Relaxed structures: InSe

In InSe, one In atom in 14 (site 2 of 2) was replaced by Ni, Pt or Au. All runs used one cell of 28 atoms, in which the atoms and the lattice relaxed.

Ni substituting for In (site 2 of 2) in InSe (R3m), 1 in 14, spin-polarized, relaxed in r2SCAN+rVV10:
{"group": "R3", "cell": {"a": 10.618, "c": 24.934}, "sites": [["In", "3a", 0, 0, 0.984], ["In", "9b", 0.0417, 0.2319, 0.6687], ["In", "9b", 0.0427, 0.2347, 0.5575], ["In", "9b", 0.1484, 0.7148, 0.0026], ["In", "9b", 0.1489, 0.716, 0.8913], ["Ni", "3a", 0, 0, 0.8805], ["Se", "3a", 0, 0, 0.5051], ["Se", "3a", 0, 0, 0.7223], ["Se", "9b", 0.0499, 0.2387, 0.1717], ["Se", "9b", 0.0506, 0.2402, 0.3883], ["Se", "9b", 0.1514, 0.7129, 0.7106], ["Se", "9b", 0.153, 0.7109, 0.5169]]}

Ni substituting for In (site 2 of 2) in InSe (R3m), 1 in 14, spin-polarized, relaxed in rVV10:
{"group": "R3", "cell": {"a": 10.854, "c": 24.807}, "sites": [["In", "3a", 0, 0, 0.0152], ["In", "9b", 0.0485, 0.8137, 0.6627], ["In", "9b", 0.0498, 0.8143, 0.7766], ["In", "9b", 0.142, 0.4301, 0.1105], ["In", "9b", 0.1436, 0.4328, 0.9968], ["Ni", "3a", 0, 0, 0.1207], ["Se", "3a", 0, 0, 0.2763], ["Se", "3a", 0, 0, 0.4968], ["Se", "9b", 0.043, 0.8214, 0.1529], ["Se", "9b", 0.0458, 0.8181, 0.9526], ["Se", "9b", 0.1435, 0.4261, 0.2764], ["Se", "9b", 0.1443, 0.4277, 0.4969]]}

Pt substituting for In (site 2 of 2) in InSe (R3m), 1 in 14, spin-polarized, relaxed in r2SCAN+rVV10:
{"group": "R3", "cell": {"a": 10.661, "c": 24.928}, "sites": [["In", "3a", 0, 0, 0.0154], ["In", "9b", 0.0457, 0.8151, 0.775], ["In", "9b", 0.0479, 0.8154, 0.6638], ["In", "9b", 0.1407, 0.4346, 0.1087], ["In", "9b", 0.1425, 0.435, 0.9976], ["Pt", "3a", 0, 0, 0.1202], ["Se", "3a", 0, 0, 0.2774], ["Se", "3a", 0, 0, 0.4947], ["Se", "9b", 0.0462, 0.8182, 0.9567], ["Se", "9b", 0.0473, 0.8101, 0.1512], ["Se", "9b", 0.1422, 0.4295, 0.4948], ["Se", "9b", 0.1438, 0.427, 0.2781]]}

Pt substituting for In (site 2 of 2) in InSe (R3m), 1 in 14, spin-polarized, relaxed in rVV10:
{"group": "R3", "cell": {"a": 10.905, "c": 24.798}, "sites": [["In", "3a", 0, 0, 0.0138], ["In", "9b", 0.0457, 0.8136, 0.7764], ["In", "9b", 0.0482, 0.8141, 0.6625], ["In", "9b", 0.1414, 0.4326, 0.11], ["In", "9b", 0.1429, 0.433, 0.9964], ["Pt", "3a", 0, 0, 0.1214], ["Se", "3a", 0, 0, 0.2761], ["Se", "3a", 0, 0, 0.4965], ["Se", "9b", 0.0458, 0.818, 0.9529], ["Se", "9b", 0.0465, 0.8109, 0.1547], ["Se", "9b", 0.1417, 0.4293, 0.4967], ["Se", "9b", 0.1437, 0.4266, 0.2762]]}

Au substituting for In (site 2 of 2) in InSe (R3m), 1 in 14, relaxed in r2SCAN+rVV10:
{"group": "R3", "cell": {"a": 10.718, "c": 24.769}, "sites": [["Au", "3a", 0, 0, 0.8828], ["In", "3a", 0, 0, 0.9907], ["In", "9b", 0.0381, 0.2295, 0.6686], ["In", "9b", 0.0388, 0.2312, 0.5568], ["In", "9b", 0.1462, 0.7101, 0.8906], ["In", "9b", 0.1497, 0.7137, 0.0025], ["Se", "3a", 0, 0, 0.5047], ["Se", "3a", 0, 0, 0.7229], ["Se", "9b", 0.0438, 0.2356, 0.1717], ["Se", "9b", 0.0495, 0.2393, 0.3887], ["Se", "9b", 0.1388, 0.7163, 0.515], ["Se", "9b", 0.1483, 0.7143, 0.7106]]}

Au substituting for In (site 2 of 2) in InSe (R3m), 1 in 14, relaxed in rVV10:
{"group": "R3", "cell": {"a": 10.964, "c": 24.54}, "sites": [["Au", "3a", 0, 0, 0.883], ["In", "3a", 0, 0, 0.9937], ["In", "9b", 0.0443, 0.2342, 0.6702], ["In", "9b", 0.0459, 0.2366, 0.555], ["In", "9b", 0.1423, 0.7105, 0.8888], ["In", "9b", 0.1456, 0.7136, 0.0039], ["Se", "3a", 0, 0, 0.5036], ["Se", "3a", 0, 0, 0.7236], ["Se", "9b", 0.0435, 0.2364, 0.1705], ["Se", "9b", 0.0485, 0.239, 0.3896], ["Se", "9b", 0.1393, 0.7142, 0.5087], ["Se", "9b", 0.1464, 0.7134, 0.717]]}
